Crystal record: Zn3TeO2 (Cmc21)

Zn3TeO2 was modelled from ZnO (P63mc) by replacing 33.3% of the O by S in an ordered pattern, then replacing S by Te.

We optimised the atoms and lattice with plane-wave PBE in VASP, keeping the symmetry. We then ran the hybrid HSE06@PBE (GPAW) on the result. For comparison we relaxed it with the machine-learned potential MACE-MPA-0.

Computing times, on virtual CPUs of a shared server
Method | k-points | One run
PBE (VASP) | 5×5×5 | not given
TASK (GPAW) | 5×5×5 | 17 min on 8 CPUs
HSE06@PBE (GPAW) | 3×3×3 | 7 min on 4 CPUs
MACE-MPA-0 | n/a | under 1 s on 1 CPU
One run is the wall time to compute the 12-atom cell from scratch, at fixed geometry with those k-points, plus any analysis of its bands, orbitals and charges, which differs between methods.

The HSE06@PBE k-mesh misses a band edge, which was reached by a step of 0.20 eV along the PBE bands. Spin-orbit coupling is left out of the properties listed below, though the crystal holds Te.

The crystal is orthorhombic (Cmc21). Its primitive cell in extended XYZ format, in Å:
12
Lattice="0 0 -5.8273 -6.2019 0 0 3.101 5.4897 0" pbc="T T T"
Te 1.952 3.66 -5.113
Te -1.952 3.66 -2.2
O -0.964 1.688 -5.144
O -4.065 0.142 -5.144
O -2.137 0.142 -2.231
O -5.238 1.688 -2.231
Zn 1.522 3.66 -2.476
Zn -0.847 1.429 -3.126
Zn -3.948 0.401 -3.126
Zn -2.254 0.401 -0.213
Zn -1.522 3.66 -5.39
Zn -5.355 1.429 -0.213

At 0 K, MACE-MPA-0 finds no imaginary vibration at the zone centre.

Property | Method and value
Band gap (eV) | PBE gives 0.35, HSE06@PBE gives 1.17
Formation energy (eV/atom) | PBE gives −0.977, MACE-MPA-0 gives −1.060
Volume per atom (Å³) | PBE gives 16.53, MACE-MPA-0 gives 16.34
Bulk modulus (GPa) | MACE-MPA-0 gives 82

In PBE the gap is indirect; the valence edge is mainly Te p; the conduction edge is mainly Zn s and Te s. TASK in the program GPAW disagrees on the band gap, giving 1.71 eV.